Relaxed structures from a DFT study of Te on Sb's site in InSb (F-43m)

They can include metastable forms and reference structures, such as a clean host or a free molecule. Learned potentials proposed many of the starting structures, and made any amorphous part.

A periodic cell (In27Sb26Te, charge +1), relaxed in r2SCAN+rVV10:
54
Lattice="9.7811 0 -9.7811 0 9.7811 -9.7811 9.7811 9.7811 0" pbc="T T T"
Te 11.412 11.399 -17.931
Sb 14.688 14.685 -17.905
Sb 17.931 17.927 -17.913
Sb 11.393 8.145 -14.665
Sb 8.146 11.398 -14.669
Sb 14.689 11.442 -14.657
Sb 11.444 14.684 -14.661
Sb 17.931 14.684 -14.672
Sb 14.678 17.94 -14.668
In 6.524 6.527 -13.042
In 9.788 9.791 -13.027
In 13.042 13.039 -13.017
Sb 11.383 4.903 -11.427
Sb 8.145 8.164 -11.418
Sb 14.669 8.154 -11.407
Sb 4.891 11.395 -11.417
Sb 11.412 11.413 -11.403
Sb 17.922 11.44 -11.424
Sb 8.152 14.669 -11.413
Sb 14.675 14.684 -11.414
Sb 11.431 17.923 -11.416
In 9.782 6.548 -9.787
In 6.533 9.789 -9.776
In 13.042 9.784 -9.778
In 9.779 13.04 -9.782
In 16.281 13.039 -9.78
In 13.036 16.282 -9.772
Sb 8.142 4.903 -8.184
Sb 4.895 8.144 -8.17
Sb 11.413 8.157 -8.154
Sb 8.159 11.41 -8.152
Sb 14.665 11.413 -8.151
Sb 11.411 14.658 -8.151
In 3.264 3.259 -6.517
In 9.719 3.339 -6.457
In 6.524 6.518 -6.515
In 13.046 6.545 -6.522
In 9.785 9.778 -6.524
In 16.29 9.787 -6.526
In 6.547 13.039 -6.524
In 9.793 16.285 -6.527
In 3.331 9.724 -6.449
Sb 4.891 4.888 -4.892
Sb 8.155 8.151 -4.897
Sb 11.41 11.41 -4.901
In 6.52 3.264 -3.259
In 3.274 6.521 -3.26
In 9.775 6.519 -3.262
In 6.526 9.764 -3.259
In 13.035 9.785 -3.275
In 9.784 13.039 -3.285
In 3.321 3.338 -0.059
In 9.722 9.727 -0.065
In 6.526 6.522 -0.01

A periodic cell (In27Sb26Te, charge -1), relaxed in r2SCAN+rVV10:
54
Lattice="9.7811 0 -9.7811 0 9.7811 -9.7811 9.7811 9.7811 0" pbc="T T T"
In 16.299 16.304 -19.347
Te 11.161 11.21 -18.186
Sb 14.582 14.579 -17.912
Sb 17.994 18.017 -17.819
In 12.959 9.814 -16.382
In 6.496 9.772 -16.259
In 16.283 13.03 -16.294
Sb 11.434 14.583 -14.758
Sb 11.411 8.153 -14.681
Sb 8.136 11.438 -14.655
Sb 14.622 11.394 -14.72
Sb 17.918 14.649 -14.658
Sb 14.657 17.907 -14.68
In 3.302 9.777 -13.057
In 13.051 13.031 -13.058
In 9.782 3.286 -13.021
In 6.525 6.535 -13.043
In 13.126 6.62 -12.995
In 9.787 9.797 -13.049
In 16.364 9.983 -12.983
In 6.591 13.145 -12.979
In 10.002 16.316 -13.044
Sb 11.437 4.942 -11.427
Sb 8.153 8.163 -11.408
Sb 4.913 11.445 -11.429
Sb 11.421 11.417 -11.406
Sb 14.689 14.654 -11.427
Sb 8.208 14.801 -11.36
Sb 14.778 8.21 -11.343
Sb 11.522 18.028 -11.336
Sb 18.1 11.482 -11.236
In 6.536 3.295 -9.773
In 9.799 6.541 -9.769
In 6.519 9.807 -9.776
In 13.072 9.804 -9.771
In 9.779 13.065 -9.791
In 13.066 16.273 -9.803
Sb 8.146 4.944 -8.124
Sb 4.889 8.163 -8.148
Sb 11.424 8.179 -8.147
Sb 8.162 11.425 -8.144
Sb 14.691 11.437 -8.125
Sb 11.434 14.663 -8.136
In 9.767 3.204 -6.588
In 3.295 3.289 -6.486
In 13.026 6.495 -6.538
In 9.803 9.809 -6.501
In 9.76 16.263 -6.506
In 6.576 6.625 -6.438
Sb 4.925 4.943 -4.864
Sb 11.437 11.438 -4.868
Sb 8.23 8.22 -4.789
In 8.644 8.579 -1.132
In 3.19 3.206 -0.019

A periodic cell (In27Sb26Te, atomic moments summing to 0.6 μB), relaxed in r2SCAN+rVV10:
54
Lattice="9.7811 0 -9.7811 0 9.7811 -9.7811 9.7811 9.7811 0" pbc="T T T"
Te 11.397 11.393 -17.95
Sb 14.672 14.681 -17.922
Sb 17.919 17.912 -17.913
Sb 11.396 8.152 -14.661
Sb 8.15 11.408 -14.663
Sb 14.674 11.437 -14.676
Sb 11.427 14.682 -14.677
Sb 17.935 14.678 -14.671
Sb 14.678 17.937 -14.668
In 6.527 6.526 -13.041
In 9.778 9.787 -13.035
In 13.037 13.045 -13.033
Sb 11.396 4.914 -11.417
Sb 8.153 8.163 -11.413
Sb 14.667 8.152 -11.417
Sb 4.903 11.404 -11.417
Sb 11.412 11.415 -11.409
Sb 17.918 11.432 -11.428
Sb 8.147 14.668 -11.42
Sb 14.676 14.678 -11.415
Sb 11.43 17.912 -11.428
In 6.512 3.263 -9.776
In 9.782 6.547 -9.787
In 6.53 9.787 -9.785
In 13.046 9.786 -9.785
In 9.78 13.043 -9.786
In 13.041 16.288 -9.775
Sb 8.152 4.914 -8.174
Sb 4.902 8.15 -8.171
Sb 11.416 8.166 -8.153
Sb 8.156 11.417 -8.154
Sb 14.673 11.413 -8.148
Sb 11.417 14.66 -8.149
In 6.518 0.004 -6.518
In 3.267 3.256 -6.515
In 9.716 3.306 -6.484
In 6.511 6.516 -6.528
In 13.046 6.542 -6.523
In 3.299 9.723 -6.485
In 9.784 9.787 -6.525
In 6.535 13.047 -6.529
In 9.795 16.289 -6.523
Sb 4.894 4.895 -4.892
Sb 8.149 8.153 -4.905
Sb 11.415 11.412 -4.891
In 3.264 0.002 -3.266
In 0.008 3.263 -3.271
In 6.512 3.256 -3.271
In 3.261 6.519 -3.273
In 9.768 6.514 -3.275
In 6.514 9.77 -3.273
In 3.3 3.305 -0.069
In 9.711 9.703 -0.072
In 6.515 6.513 -0.015

A periodic cell (In64Sb63Te, charge +1), relaxed in r2SCAN+rVV10:
128
Lattice="-13.0415 0 13.0415 0 13.0415 13.0415 -13.0415 13.0415 0" pbc="T T T"
In -6.527 6.521 0.005
In -6.528 3.264 3.265
In -0.069 3.341 3.329
In -9.774 6.51 3.267
In -3.264 6.526 3.263
In -6.517 9.778 3.267
In -9.71 12.979 3.333
Sb -4.891 4.891 4.887
Sb -8.151 8.15 4.89
Sb -11.434 11.405 4.9
Sb -14.677 14.652 4.898
In -6.523 0.008 6.519
In -9.776 3.264 6.513
In -3.264 3.268 6.524
In -13.037 6.521 6.514
In -6.518 6.522 6.522
In -0.004 6.526 6.524
In -16.301 9.786 6.521
In -9.773 9.779 6.525
In -3.261 9.775 6.522
In -13.037 13.049 6.547
In -6.512 13.033 6.527
In -9.78 16.302 6.554
Sb -8.152 4.891 8.149
Sb -11.416 8.155 8.149
Sb -4.89 8.15 8.151
Sb -14.678 11.415 8.154
Sb -8.149 11.413 8.155
Sb -17.933 14.673 8.152
Sb -11.409 14.673 8.171
Sb -14.668 17.933 8.151
In -6.52 3.267 9.779
In -16.305 6.527 9.778
In -9.775 6.527 9.776
In -3.262 6.521 9.779
In -19.563 9.785 9.782
In -13.04 9.79 9.78
In -6.516 9.778 9.78
In -0.007 9.777 9.777
In -16.301 13.049 9.784
In -9.775 13.036 9.792
In -3.263 13.033 9.776
In -13.047 16.307 9.79
In -6.523 16.3 9.786
In -9.785 19.562 9.787
Sb -11.441 4.904 11.399
Sb -14.68 8.164 11.403
Sb -8.152 8.155 11.413
Sb -17.931 11.415 11.406
Sb -11.413 11.414 11.414
Sb -4.891 11.414 11.413
Sb -21.187 14.651 11.406
Sb -14.669 14.671 11.414
Sb -8.152 14.675 11.415
Sb -17.931 17.932 11.413
Sb -11.41 17.93 11.414
Sb -14.671 21.19 11.412
In -9.715 3.339 12.973
In -6.515 6.528 13.036
In -13.043 6.556 13.037
In -16.303 9.79 13.042
In -9.777 9.79 13.037
In -3.261 9.78 13.035
In -19.539 13.048 13.046
In -13.039 13.044 13.043
In -6.529 13.036 13.037
In -0.066 12.98 12.974
In -16.294 16.306 13.036
In -9.784 16.299 13.045
In -3.292 16.301 13.041
In -13.048 19.552 13.036
In -9.786 22.796 13.048
Sb -14.682 4.904 14.639
Sb -21.185 11.404 14.65
Sb -17.932 8.155 14.666
Sb -11.411 8.167 14.671
Sb -14.668 11.414 14.669
Sb -8.153 11.414 14.674
Te -24.451 14.671 14.675
Sb -17.914 14.672 14.673
Sb -11.411 14.672 14.672
Sb -4.907 14.672 14.67
Sb -21.179 17.944 14.7
Sb -14.67 17.929 14.673
Sb -8.152 17.929 14.671
Sb -17.928 21.197 14.676
Sb -11.411 21.17 14.673
Sb -14.677 24.446 14.696
In -9.778 6.554 16.302
In -13.045 9.789 16.305
In -6.52 9.789 16.299
In -16.292 13.035 16.306
In -9.783 13.044 16.299
In -3.284 13.046 16.299
In -19.529 16.302 16.302
In -13.039 16.299 16.299
In -16.295 19.562 16.297
In -13.035 22.796 16.297
Sb -14.668 8.152 17.929
Sb -17.927 11.412 17.931
Sb -11.409 11.413 17.929
Sb -21.177 14.701 17.947
Sb -14.669 14.673 17.929
Sb -8.153 14.671 17.929
Sb -24.42 17.943 17.943
Sb -17.923 17.944 17.938
Sb -11.412 17.929 17.931
Sb -21.184 21.204 17.939
Sb -14.675 21.193 17.936
Sb -17.935 24.455 17.938
In -9.783 9.788 19.562
In -13.046 13.035 19.552
In -16.296 16.3 19.557
In -19.558 19.568 19.565
Sb -14.67 11.411 21.188
Sb -17.929 14.681 21.194
Sb -11.413 14.671 21.175
Sb -21.184 17.943 21.201
Sb -14.677 17.944 21.185
Sb -24.446 21.195 21.193
Sb -17.932 21.202 21.193
Sb -21.186 24.454 21.189
In -9.785 13.045 22.798
In -13.042 16.301 22.79
Sb -14.682 14.7 24.441
Sb -17.939 17.944 24.447
Sb -21.189 21.193 24.45
Sb -24.429 24.444 24.445

A periodic cell (In27Sb26Te, charge +1), relaxed in HSE06:
54
Lattice="9.7811 0 -9.7811 0 9.7811 -9.7811 9.7811 9.7811 0" pbc="T T T"
Te 11.412 11.399 -17.931
Sb 14.688 14.685 -17.905
Sb 17.931 17.927 -17.913
Sb 11.393 8.145 -14.665
Sb 8.146 11.398 -14.669
Sb 14.689 11.442 -14.657
Sb 11.444 14.684 -14.661
Sb 17.931 14.684 -14.672
Sb 14.678 17.94 -14.668
In 6.524 6.527 -13.042
In 9.788 9.791 -13.027
In 13.042 13.039 -13.017
Sb 11.383 4.903 -11.427
Sb 8.145 8.164 -11.418
Sb 14.669 8.154 -11.407
Sb 4.891 11.395 -11.417
Sb 11.412 11.413 -11.403
Sb 17.922 11.44 -11.424
Sb 8.152 14.669 -11.413
Sb 14.675 14.684 -11.414
Sb 11.431 17.923 -11.416
In 9.782 6.548 -9.787
In 6.533 9.789 -9.776
In 13.042 9.784 -9.778
In 9.779 13.04 -9.782
In 16.281 13.039 -9.78
In 13.036 16.282 -9.772
Sb 8.142 4.903 -8.184
Sb 4.895 8.144 -8.17
Sb 11.413 8.157 -8.154
Sb 8.159 11.41 -8.152
Sb 14.665 11.413 -8.151
Sb 11.411 14.658 -8.151
In 3.264 3.259 -6.517
In 9.719 3.339 -6.457
In 6.524 6.518 -6.515
In 13.046 6.545 -6.522
In 9.785 9.778 -6.524
In 16.29 9.787 -6.526
In 6.547 13.039 -6.524
In 9.793 16.285 -6.527
In 3.331 9.724 -6.449
Sb 4.891 4.888 -4.892
Sb 8.155 8.151 -4.897
Sb 11.41 11.41 -4.901
In 6.52 3.264 -3.259
In 3.274 6.521 -3.26
In 9.775 6.519 -3.262
In 6.526 9.764 -3.259
In 13.035 9.785 -3.275
In 9.784 13.039 -3.285
In 3.321 3.338 -0.059
In 9.722 9.727 -0.065
In 6.526 6.522 -0.01

A periodic cell (In27Sb26Te, net moment 1 μB), relaxed in HSE06:
54
Lattice="9.7811 0 -9.7811 0 9.7811 -9.7811 9.7811 9.7811 0" pbc="T T T"
Te 11.397 11.393 -17.95
Sb 14.672 14.681 -17.922
Sb 17.919 17.912 -17.913
Sb 11.396 8.152 -14.661
Sb 8.15 11.408 -14.663
Sb 14.674 11.437 -14.676
Sb 11.427 14.682 -14.677
Sb 17.935 14.678 -14.671
Sb 14.678 17.937 -14.668
In 6.527 6.526 -13.041
In 9.778 9.787 -13.035
In 13.037 13.045 -13.033
Sb 11.396 4.914 -11.417
Sb 8.153 8.163 -11.413
Sb 14.667 8.152 -11.417
Sb 4.903 11.404 -11.417
Sb 11.412 11.415 -11.409
Sb 17.918 11.432 -11.428
Sb 8.147 14.668 -11.42
Sb 14.676 14.678 -11.415
Sb 11.43 17.912 -11.428
In 6.512 3.263 -9.776
In 9.782 6.547 -9.787
In 6.53 9.787 -9.785
In 13.046 9.786 -9.785
In 9.78 13.043 -9.786
In 13.041 16.288 -9.775
Sb 8.152 4.914 -8.174
Sb 4.902 8.15 -8.171
Sb 11.416 8.166 -8.153
Sb 8.156 11.417 -8.154
Sb 14.673 11.413 -8.148
Sb 11.417 14.66 -8.149
In 6.518 0.004 -6.518
In 3.267 3.256 -6.515
In 9.716 3.306 -6.484
In 6.511 6.516 -6.528
In 13.046 6.542 -6.523
In 3.299 9.723 -6.485
In 9.784 9.787 -6.525
In 6.535 13.047 -6.529
In 9.795 16.289 -6.523
Sb 4.894 4.895 -4.892
Sb 8.149 8.153 -4.905
Sb 11.415 11.412 -4.891
In 3.264 0.002 -3.266
In 0.008 3.263 -3.271
In 6.512 3.256 -3.271
In 3.261 6.519 -3.273
In 9.768 6.514 -3.275
In 6.514 9.77 -3.273
In 3.3 3.305 -0.069
In 9.711 9.703 -0.072
In 6.515 6.513 -0.015

A periodic cell (In27Sb26Te, charge -1), relaxed in HSE06:
54
Lattice="9.7811 0 -9.7811 0 9.7811 -9.7811 9.7811 9.7811 0" pbc="T T T"
In 16.276 16.283 -19.403
Te 11.202 11.225 -18.147
Sb 14.593 14.593 -17.903
Sb 17.92 17.966 -17.822
In 12.984 9.821 -16.362
In 6.503 9.787 -16.25
In 16.297 13.038 -16.287
In 13.047 16.303 -16.297
In 19.536 16.298 -16.291
Sb 11.415 8.162 -14.68
Sb 8.158 11.446 -14.665
Sb 14.635 11.408 -14.709
Sb 11.443 14.598 -14.747
Sb 17.937 14.657 -14.657
Sb 14.687 17.923 -14.655
In 3.314 9.788 -13.056
In 9.942 16.291 -13.063
In 9.784 3.272 -13.032
In 6.537 6.511 -13.028
In 13.107 6.605 -12.993
In 9.796 9.804 -13.046
In 16.35 9.94 -12.999
In 13.06 13.041 -13.048
In 6.581 13.119 -12.989
Sb 11.425 4.925 -11.421
Sb 8.155 8.174 -11.41
Sb 14.759 8.202 -11.357
Sb 4.904 11.448 -11.409
Sb 11.426 11.425 -11.398
Sb 14.69 14.66 -11.406
Sb 8.194 14.77 -11.37
Sb 11.521 17.973 -11.415
Sb 18.042 11.479 -11.301
In 12.974 3.221 -9.777
In 6.53 3.27 -9.78
In 9.79 6.539 -9.775
In 6.519 9.805 -9.769
In 13.068 9.801 -9.763
In 9.786 13.066 -9.779
In 13.055 16.299 -9.808
Sb 8.145 4.922 -8.14
Sb 4.887 8.163 -8.148
Sb 11.423 8.17 -8.143
Sb 8.168 11.425 -8.139
Sb 14.684 11.442 -8.118
Sb 11.423 14.697 -8.142
In 9.793 3.223 -6.589
In 3.286 3.314 -6.496
In 6.574 6.604 -6.459
In 9.805 9.802 -6.498
Sb 4.926 4.943 -4.859
Sb 11.447 11.442 -4.877
Sb 8.209 8.204 -4.809
In 8.728 8.643 -1.049

A periodic cell (In27Sb26Te, charge +1), relaxed in DD-RSH-CAM:
54
Lattice="9.7811 0 -9.7811 0 9.7811 -9.7811 9.7811 9.7811 0" pbc="T T T"
Te 11.412 11.399 -17.931
Sb 14.688 14.685 -17.905
Sb 17.931 17.927 -17.913
Sb 11.393 8.145 -14.665
Sb 8.146 11.398 -14.669
Sb 14.689 11.442 -14.657
Sb 11.444 14.684 -14.661
Sb 17.931 14.684 -14.672
Sb 14.678 17.94 -14.668
In 6.524 6.527 -13.042
In 9.788 9.791 -13.027
In 13.042 13.039 -13.017
Sb 11.383 4.903 -11.427
Sb 8.145 8.164 -11.418
Sb 14.669 8.154 -11.407
Sb 4.891 11.395 -11.417
Sb 11.412 11.413 -11.403
Sb 17.922 11.44 -11.424
Sb 8.152 14.669 -11.413
Sb 14.675 14.684 -11.414
Sb 11.431 17.923 -11.416
In 9.782 6.548 -9.787
In 6.533 9.789 -9.776
In 13.042 9.784 -9.778
In 9.779 13.04 -9.782
In 16.281 13.039 -9.78
In 13.036 16.282 -9.772
Sb 8.142 4.903 -8.184
Sb 4.895 8.144 -8.17
Sb 11.413 8.157 -8.154
Sb 8.159 11.41 -8.152
Sb 14.665 11.413 -8.151
Sb 11.411 14.658 -8.151
In 3.264 3.259 -6.517
In 9.719 3.339 -6.457
In 6.524 6.518 -6.515
In 13.046 6.545 -6.522
In 9.785 9.778 -6.524
In 16.29 9.787 -6.526
In 6.547 13.039 -6.524
In 9.793 16.285 -6.527
In 3.331 9.724 -6.449
Sb 4.891 4.888 -4.892
Sb 8.155 8.151 -4.897
Sb 11.41 11.41 -4.901
In 6.52 3.264 -3.259
In 3.274 6.521 -3.26
In 9.775 6.519 -3.262
In 6.526 9.764 -3.259
In 13.035 9.785 -3.275
In 9.784 13.039 -3.285
In 3.321 3.338 -0.059
In 9.722 9.727 -0.065
In 6.526 6.522 -0.01

A periodic cell (In27Sb26Te, net moment 1 μB), relaxed in DD-RSH-CAM:
54
Lattice="9.7811 0 -9.7811 0 9.7811 -9.7811 9.7811 9.7811 0" pbc="T T T"
Te 11.397 11.393 -17.95
Sb 14.672 14.681 -17.922
Sb 17.919 17.912 -17.913
Sb 11.396 8.152 -14.661
Sb 8.15 11.408 -14.663
Sb 14.674 11.437 -14.676
Sb 11.427 14.682 -14.677
Sb 17.935 14.678 -14.671
Sb 14.678 17.937 -14.668
In 6.527 6.526 -13.041
In 9.778 9.787 -13.035
In 13.037 13.045 -13.033
Sb 11.396 4.914 -11.417
Sb 8.153 8.163 -11.413
Sb 14.667 8.152 -11.417
Sb 4.903 11.404 -11.417
Sb 11.412 11.415 -11.409
Sb 17.918 11.432 -11.428
Sb 8.147 14.668 -11.42
Sb 14.676 14.678 -11.415
Sb 11.43 17.912 -11.428
In 6.512 3.263 -9.776
In 9.782 6.547 -9.787
In 6.53 9.787 -9.785
In 13.046 9.786 -9.785
In 9.78 13.043 -9.786
In 13.041 16.288 -9.775
Sb 8.152 4.914 -8.174
Sb 4.902 8.15 -8.171
Sb 11.416 8.166 -8.153
Sb 8.156 11.417 -8.154
Sb 14.673 11.413 -8.148
Sb 11.417 14.66 -8.149
In 6.518 0.004 -6.518
In 3.267 3.256 -6.515
In 9.716 3.306 -6.484
In 6.511 6.516 -6.528
In 13.046 6.542 -6.523
In 3.299 9.723 -6.485
In 9.784 9.787 -6.525
In 6.535 13.047 -6.529
In 9.795 16.289 -6.523
Sb 4.894 4.895 -4.892
Sb 8.149 8.153 -4.905
Sb 11.415 11.412 -4.891
In 3.264 0.002 -3.266
In 0.008 3.263 -3.271
In 6.512 3.256 -3.271
In 3.261 6.519 -3.273
In 9.768 6.514 -3.275
In 6.514 9.77 -3.273
In 3.3 3.305 -0.069
In 9.711 9.703 -0.072
In 6.515 6.513 -0.015

A periodic cell (In27Sb26Te, charge -1), relaxed in DD-RSH-CAM:
54
Lattice="9.7811 0 -9.7811 0 9.7811 -9.7811 9.7811 9.7811 0" pbc="T T T"
In 16.292 16.297 -19.355
Te 11.15 11.19 -18.199
Sb 14.582 14.575 -17.911
Sb 17.982 18.009 -17.825
In 12.954 9.825 -16.389
In 6.503 9.778 -16.257
In 16.288 13.028 -16.288
In 19.54 16.278 -16.291
Sb 11.434 14.58 -14.757
Sb 11.418 8.157 -14.687
Sb 8.147 11.446 -14.659
Sb 14.621 11.391 -14.72
Sb 17.926 14.651 -14.66
Sb 14.669 17.913 -14.67
In 3.304 9.781 -13.052
In 9.793 9.797 -13.053
In 13.057 13.031 -13.055
In 9.994 16.309 -13.05
In 9.78 3.277 -13.022
In 6.532 6.523 -13.035
In 13.121 6.62 -12.991
In 16.366 9.987 -12.984
In 6.59 13.141 -12.98
Sb 11.434 4.932 -11.426
Sb 8.154 8.172 -11.409
Sb 14.789 8.208 -11.353
Sb 11.42 11.421 -11.403
Sb 4.91 11.451 -11.42
Sb 14.687 14.655 -11.418
Sb 8.205 14.803 -11.364
Sb 11.516 18.019 -11.348
Sb 18.097 11.477 -11.238
In 12.957 3.197 -9.786
In 6.537 3.284 -9.777
In 9.793 6.536 -9.773
In 6.514 9.803 -9.77
In 13.075 9.8 -9.775
In 9.78 13.069 -9.789
In 13.062 16.285 -9.803
Sb 8.145 4.932 -8.128
Sb 4.882 8.163 -8.142
Sb 11.421 8.181 -8.148
Sb 8.165 11.425 -8.145
Sb 14.688 11.441 -8.123
Sb 11.429 14.68 -8.14
In 9.783 3.197 -6.605
In 3.294 3.303 -6.489
In 13.031 6.504 -6.531
In 9.797 9.804 -6.494
In 6.579 6.623 -6.444
Sb 4.928 4.95 -4.86
Sb 11.442 11.442 -4.872
Sb 8.217 8.212 -4.78
In 8.667 8.595 -1.109
